Relaxed structures: V2AlC

In V2AlC, one Al atom in 8 was replaced by Zn, In or Pb. All runs used one cell of 32 atoms, in which the atoms and the lattice relaxed.

Zn substituting for Al in V2AlC (P63/mmc), 1 in 8, relaxed in r2SCAN (VASP):
{"group": "P-6m2", "cell": {"a": 5.769, "c": 13.128}, "sites": [["Al", "1f", "2/3", "1/3", 0.5], ["Al", "3j", 0.5001, 0.0001, 0], ["Al", "3k", 0.1666, 0.3332, 0.5], ["C", "2h", "1/3", "2/3", 0.2495], ["C", "6n", 0.3333, 0.1666, 0.2498], ["V", "2g", 0, 0, 0.336], ["V", "2i", "2/3", "1/3", 0.1643], ["V", "6n", 0.0001, 0.5, 0.3361], ["V", "6n", 0.1666, 0.3331, 0.1642], ["Zn", "1a", 0, 0, 0]]}

Zn substituting for Al in V2AlC (P63/mmc), 1 in 8, relaxed in PBE (GPAW):
{"group": "P-6m2", "cell": {"a": 5.827, "c": 13.162}, "sites": [["Al", "1f", "2/3", "1/3", 0.5], ["Al", "3j", 0.5, 0.0001, 0], ["Al", "3k", 0.1666, 0.3331, 0.5], ["C", "2h", "1/3", "2/3", 0.2496], ["C", "6n", 0.3333, 0.1666, 0.2499], ["V", "2g", 0, 0, 0.3354], ["V", "2i", "2/3", "1/3", 0.165], ["V", "6n", 0, 0.5, 0.3354], ["V", "6n", 0.1666, 0.3333, 0.165], ["Zn", "1a", 0, 0, 0]]}

In substituting for Al in V2AlC (P63/mmc), 1 in 8, relaxed in r2SCAN (VASP):
{"group": "P-6m2", "cell": {"a": 5.8, "c": 13.183}, "sites": [["Al", "1f", "2/3", "1/3", 0.5], ["Al", "3j", 0.0019, 0.501, 0], ["Al", "3k", 0.1665, 0.333, 0.5], ["C", "2h", "1/3", "2/3", 0.2527], ["C", "6n", 0.3336, 0.1668, 0.2517], ["In", "1a", 0, 0, 0], ["V", "2g", 0, 0, 0.3371], ["V", "2i", "2/3", "1/3", 0.1656], ["V", "6n", 0.168, 0.336, 0.1677], ["V", "6n", 0.5005, 0.001, 0.3373]]}

In substituting for Al in V2AlC (P63/mmc), 1 in 8, relaxed in PBE (GPAW):
{"group": "P-6m2", "cell": {"a": 5.857, "c": 13.214}, "sites": [["Al", "1f", "2/3", "1/3", 0.5], ["Al", "3j", 0.0017, 0.5008, 0], ["Al", "3k", 0.1664, 0.3329, 0.5], ["C", "2h", "1/3", "2/3", 0.2528], ["C", "6n", 0.3337, 0.1668, 0.2517], ["In", "1a", 0, 0, 0], ["V", "2g", 0, 0, 0.3364], ["V", "2i", "2/3", "1/3", 0.1663], ["V", "6n", 0.1681, 0.3362, 0.1683], ["V", "6n", 0.5005, 0.001, 0.3367]]}

Pb substituting for Al in V2AlC (P63/mmc), 1 in 8, relaxed in r2SCAN (VASP):
{"group": "P-6m2", "cell": {"a": 5.827, "c": 13.151}, "sites": [["Al", "1f", "2/3", "1/3", 0.5], ["Al", "3j", 0.002, 0.501, 0], ["Al", "3k", 0.1666, 0.3331, 0.5], ["C", "2h", "1/3", "2/3", 0.2532], ["C", "6n", 0.3336, 0.1668, 0.2521], ["Pb", "1a", 0, 0, 0], ["V", "2g", 0, 0, 0.3372], ["V", "2i", "2/3", "1/3", 0.1659], ["V", "6n", 0.1683, 0.3366, 0.1683], ["V", "6n", 0.5005, 0.0011, 0.3371]]}

Pb substituting for Al in V2AlC (P63/mmc), 1 in 8, relaxed in PBE (GPAW):
{"group": "P-6m2", "cell": {"a": 5.881, "c": 13.187}, "sites": [["Al", "1f", "2/3", "1/3", 0.5], ["Al", "3j", 0.0017, 0.5009, 0], ["Al", "3k", 0.1665, 0.333, 0.5], ["C", "2h", "1/3", "2/3", 0.2534], ["C", "6n", 0.3337, 0.1668, 0.252], ["Pb", "1a", 0, 0, 0], ["V", "2g", 0, 0, 0.3366], ["V", "2i", "2/3", "1/3", 0.1665], ["V", "6n", 0.1684, 0.3369, 0.1689], ["V", "6n", 0.5006, 0.0011, 0.3367]]}
